Relaxed structures: Co4GeSi3

One point defect at a time was put into Co4GeSi3: Si-on-Ge antisite; N interstitial. The perfect cell has 32 atoms. Its lattice was held, and the atoms relaxed.

A neutral Si-on-Ge antisite in Co4GeSi3 (R3), 32-atom cell, relaxed in PBEsol (GPAW):
{"group": "R3", "cell": {"a": 12.542, "c": 7.732}, "sites": [["Co", "3a", 0, 0, 0.6446], ["Co", "9b", 0.001, 0.4999, 0.648], ["Co", "9b", 0.0466, 0.7021, 0.45], ["Co", "9b", 0.0468, 0.2003, 0.4486], ["Co", "9b", 0.129, 0.0113, 0.12], ["Co", "9b", 0.1558, 0.4527, 0.4497], ["Ge", "9b", 0, 0.4998, 0.3432], ["Si", "3a", 0, 0, 0.3441], ["Si", "9b", 0.0216, 0.3876, 0.8859], ["Si", "9b", 0.0219, 0.8877, 0.8864], ["Si", "9b", 0.0313, 0.8121, 0.221], ["Si", "9b", 0.1889, 0.7201, 0.2175]]}

A neutral N interstitial in Co4GeSi3 (R3), 32-atom cell, relaxed in PBEsol (GPAW) (doubtful):
33
Lattice="0 7.2409 2.5773 6.2708 -3.6205 2.5773 6.2708 3.6205 -2.5773" pbc="T T T"
Si 5.286 2.543 -1.753
Si 5.709 5.097 -1.652
Co 3.799 4.003 -0.868
Co 7.835 5.567 -0.864
N 5.641 1.408 -0.494
Ge 6.255 7.206 -0.059
Ge 3.112 1.804 -0.036
Ge 9.455 1.821 -0.027
Co 6.35 3.694 0.173
Si 5.281 -1.225 0.937
Si 1.573 -0.213 0.884
Si 7.836 -0.224 0.91
Si 2.144 4.191 0.933
Si 8.443 4.222 0.922
Si 4.676 5.127 0.895
Si 2.516 6.874 0.902
Si 8.855 6.86 0.915
Si 10.934 5.182 0.995
Si 5.674 1.576 1.222
Co 7.399 8.497 1.637
Co 7.17 -2.314 1.713
Co 3.78 0.383 1.737
Co 7.855 1.942 1.739
Co 4.018 3.087 1.733
Co 10.299 3.103 1.71
Co 0.627 5.793 1.736
Co 6.947 5.843 1.72
Co 4.597 7.166 1.708
Ge 6.284 3.67 2.536
Co 6.275 0.001 2.716
Co 3.106 5.417 2.753
Co 9.391 5.425 2.766
Co 4.707 3.789 4.246
